Crystal record: CrW5Os2S8 (P1)

CrW5Os2S8 was built from Mo3FeS4 (P-1) by replacing Mo by W, then replacing Fe by Os, then replacing 16.7% of the W by Cr in an ordered pattern.

Structure relaxed by r2SCAN in our DFT code. Relaxed separately: PBEsol (our DFT code).

Computing times, on virtual CPUs of a shared AMD EPYC server
Method | k-points | One run
r2SCAN (our DFT code) | 5×5×5 | 4 min on 1 CPU
PBEsol (our DFT code) | 5×5×5 | 2.4 min on 1 CPU
r2SCAN+rVV10 (VASP) | 5×5×5 | not given
TASK (VASP) | 5×5×5 | not given
HSE06 (our DFT code) | 5×5×5 | 2.3 min on 8 CPUs
PBEsol+DMFT (w2dynamics) | 6×6×6 | not given
One run is the wall time to compute the 16-atom cell from scratch, at fixed geometry with those k-points, plus any analysis of its bands, orbitals and charges, which differs between methods. DMFT's k-points and times are for primitive cells, which can have fewer atoms, and one run covers its bands and all the iterations of its loop.

The properties listed below are for a state with no moment on Cr. The formation energy's elemental references include the S8 molecule. The density of states is a broadened average over interpolated bands, and can be 20% or more from the value at the Fermi level itself.

The crystal is triclinic (P1). Its primitive cell in POSCAR format:
CrW5Os2S8
1.0
6.381 -0.1091 -0.0278
-0.7702 6.3881 -0.1659
-0.1632 -1.0094 6.2249
S Os Cr W
8 2 1 5
Direct
0.1463 0.7009 0.8756
0.8632 0.2968 0.1198
0.1886 0.1548 0.7375
0.8123 0.8534 0.2738
0.256 0.6544 0.3791
0.7426 0.3333 0.6105
0.3518 0.1486 0.2382
0.6395 0.8552 0.7561
0.0346 0.1841 0.4139
0.9655 0.8224 0.5977
0.2207 0.4046 0.0573
0.7843 0.5951 0.9413
0.407 0.521 0.711
0.5895 0.4754 0.2869
0.459 0.7916 0.1053
0.5391 0.2083 0.8961

At 0 K, PBEsol finds no imaginary vibration at the zone centre. Its r2SCAN energy of mixing from W3OsS4 and Cr3OsS4 in the P-1 structure is +4 meV/atom.

Formation energy (eV/atom): r2SCAN gives −0.261, PBEsol gives −0.309
Volume per atom (Å³): r2SCAN gives 15.76, PBEsol gives 15.28
Bulk modulus (GPa): r2SCAN gives 150, PBEsol gives 182
Density of states within 0.4 eV of E_F (states/eV per atom): r2SCAN gives 0.40, PBEsol gives 0.43

It has no band gap in r2SCAN, and the states at the Fermi level are mainly Os d and W d. The hybrid HISS in our DFT code has no result, as its relaxation didn't settle in 14 steps. Dynamical mean-field theory (PBEsol+DMFT in w2dynamics; U = 4.5 eV and J = 0.7 eV on Cr d; a static U of 3 eV on S p) describes the paramagnet at 600 K. Such results depend on U and J, and some true Mott insulators stay metals. The paramagnet is a Fermi liquid. It has a mass enhancement of 1.0 and no large unscreened d moment.